Relaxed structures: Hf6GeAs2

The Ge and As atoms of Hf6GeAs2 were arranged in different patterns on the sites that they share. All patterns used one cell of 18 atoms with 6 of these sites, and the atoms and the lattice relaxed.

Hf6GeAs2 (P-62m), P-62m order with 50% unlike pairs, relaxed in r2SCAN (VASP):
{"group": "P-62m", "cell": {"a": 7.214, "c": 3.809}, "sites": [["As", "2d", "1/3", "2/3", 0.5], ["Ge", "1a", 0, 0, 0], ["Hf", "3f", 0, 0.5925, 0], ["Hf", "3g", 0, 0.2536, 0.5]]}

Hf6GeAs2 (P-62m), P-62m order with 50% unlike pairs, relaxed in PBEsol (VASP):
{"group": "P-62m", "cell": {"a": 7.181, "c": 3.772}, "sites": [["As", "2d", "1/3", "2/3", 0.5], ["Ge", "1a", 0, 0, 0], ["Hf", "3f", 0, 0.4081, 0], ["Hf", "3g", 0, 0.7452, 0.5]]}

Hf6GeAs2 (P3), relaxed in PBEsol (VASP):
{"group": "P3", "cell": {"a": 7.189, "c": 7.53}, "sites": [["As", "1a", 0, 0, 0.4999], ["As", "1b", "1/3", "2/3", 0.751], ["As", "1c", "2/3", "1/3", 0.2491], ["As", "1c", "2/3", "1/3", 0.7509], ["Ge", "1a", 0, 0, 0], ["Ge", "1b", "1/3", "2/3", 0.2494], ["Hf", "3d", 0.0002, 0.7446, 0.7492], ["Hf", "3d", 0.0011, 0.7447, 0.2509], ["Hf", "3d", 0.4071, 0.0005, 0.5002], ["Hf", "3d", 0.4071, 0.0003, 0.9996]]}

Hf6GeAs2 (P-6), relaxed in r2SCAN (VASP):
{"group": "P-6", "cell": {"a": 7.227, "c": 3.795}, "sites": [["As", "1d", "1/3", "2/3", 0.5], ["As", "1e", "2/3", "1/3", 0], ["Ge", "1b", 0, 0, 0.5], ["Hf", "3j", 0.0719, 0.3327, 0], ["Hf", "3k", 0.4109, 0.3326, 0.5]]}

Hf6GeAs2 (P-6), relaxed in PBEsol (VASP):
{"group": "P-6", "cell": {"a": 7.19, "c": 3.764}, "sites": [["As", "1d", "1/3", "2/3", 0.5], ["As", "1e", "2/3", "1/3", 0], ["Ge", "1b", 0, 0, 0.5], ["Hf", "3j", 0.0728, 0.7387, 0], ["Hf", "3k", 0.4098, 0.0777, 0.5]]}

Hf6GeAs2 (P-62m), P-62m order with 42% unlike pairs, relaxed in r2SCAN (VASP):
{"group": "P-62m", "cell": {"a": 7.231, "c": 7.583}, "sites": [["As", "2d", "1/3", "2/3", 0.5], ["As", "2e", 0, 0, 0.2497], ["Ge", "2c", "1/3", "2/3", 0], ["Hf", "3f", 0, 0.744, 0], ["Hf", "3g", 0, 0.745, 0.5], ["Hf", "6i", 0, 0.4057, 0.2497]]}

Hf6GeAs2 (P-62m), P-62m order with 42% unlike pairs, relaxed in PBEsol (VASP):
{"group": "P-62m", "cell": {"a": 7.194, "c": 7.518}, "sites": [["As", "2d", "1/3", "2/3", 0.5], ["As", "2e", 0, 0, 0.2498], ["Ge", "2c", "1/3", "2/3", 0], ["Hf", "3f", 0, 0.7433, 0], ["Hf", "3g", 0, 0.7441, 0.5], ["Hf", "6i", 0, 0.4058, 0.2503]]}
